Mn2Co4GaSi (R-3m)

The starting structure is that of Co2MnGa (Fm-3m), with half of the Ga replaced by Si in one ordered arrangement.

The geometry is from PBEsol (420 eV cutoff) under symmetry constraints. Values from the machine-learned potential MACE-MPA-0 follow a separate relaxation.

Computing times, on virtual CPUs of a shared Intel Xeon (Granite Rapids) server
Method | k-points | One run
PBEsol | 10×10×10 | 1.8 min on 4 CPUs
r2SCAN | 10×10×10 | 2 min on 4 CPUs
MACE-MPA-0 | n/a | under 1 s on 1 CPU
One run is the wall time to compute the 8-atom cell from scratch, at fixed geometry with those k-points, plus any analysis of its bands, orbitals and charges, which differs between methods.

The density of states is a broadened average over interpolated bands, and can be 20% or more from the value at the Fermi level itself. The formation energy's elemental references include antiferromagnetic fcc Mn. The spins were started parallel, and another order may lie lower.

The crystal is trigonal (R-3m). Its primitive cell in extended XYZ format, in Å:
8
Lattice="1.9777 3.4254 0 3.9553 0 0 1.9777 -1.1418 -6.4616" pbc="T T T"
Si 0 0 0
Mn 3.955 0 -4.83
Mn 3.955 2.284 -1.631
Co 5.933 1.142 -5.706
Co 3.955 2.284 -4.101
Co 3.955 0 -2.361
Co 1.978 1.142 -0.756
Ga 1.978 1.142 -3.231

Property | PBEsol | MACE-MPA-0
Formation energy (eV/atom) | −0.371 | −0.355
Spin moment per atom (μB) | 1.13 | n/a
Volume per atom (Å³) | 10.94 | 11.41
Bulk modulus (GPa) | n/a | 186
Density of states at E_F (states/eV per atom) | 0.38 | n/a

It has no band gap in PBEsol, and the states at the Fermi level are mainly Co d and Mn d.

At 0 K, MACE-MPA-0 finds no imaginary vibration in a supercell of 64 atoms.